Computed properties of CGe4Si (P3m1)

This crystal was modelled from SnGe4Si (P3m1; itself made from Ge by substitution) by replacing Sn by C.

r2SCAN: meta-GGA DFT (VASP), gave the structure
MACE-MPA-0: machine-learned potential, relaxed for itself

Computing times, on virtual CPUs of a shared Intel Xeon server
Method | k-points | One run
r2SCAN (VASP) | 11×11×4 | not given
r2SCAN (GPAW) | 11×11×4 | 2.5 min on 2 CPUs
MGGAC (VASP) | 11×11×4 | not given
MS2 (VASP) | 11×11×4 | not given
HSE06 (VASP) | 10×10×4 | not given
MACE-MPA-0 | n/a | under 1 s on 1 CPU
One run is the wall time to compute the 6-atom cell from scratch, at fixed geometry with those k-points, plus any analysis of its bands, orbitals and charges, which differs between methods. HSE06 (VASP) takes its exact exchange from every second k-point along each axis.

The formation energy's elemental references include diamond-cubic C. The density of states is a broadened average over interpolated bands, and can be 20% or more from the value at the Fermi level itself.

The crystal is trigonal (P3m1). Its primitive cell in POSCAR format:
CGe4Si
1.0
3.7499 0 0
-1.8749 3.2475 0
0 0 9.2363
Si Ge C
1 4 1
Direct
0.6667 0.3333 0.3207
0.6667 0.3333 0.0601
0.3333 0.6667 0.4142
0.3333 0.6667 0.6775
0 0 0.781
0 0 0.9964

Property | Method and value
Formation energy (eV/atom) | r2SCAN gives 0.412, MACE-MPA-0 gives 0.380
Volume per atom (Å³) | r2SCAN gives 18.75, MACE-MPA-0 gives 18.85
Bulk modulus (GPa) | MACE-MPA-0 gives 81
Density of states at E_F (states/eV per atom) | r2SCAN gives 0.07

It has no band gap in r2SCAN. It has none in HSE06 either. The tight-binding model GFN1-xTB disagrees on the volume per atom, giving 20.35 Å³.

At 0 K, MACE-MPA-0 finds no imaginary vibration in a supercell of 24 atoms. In r2SCAN it is unstable against its elements.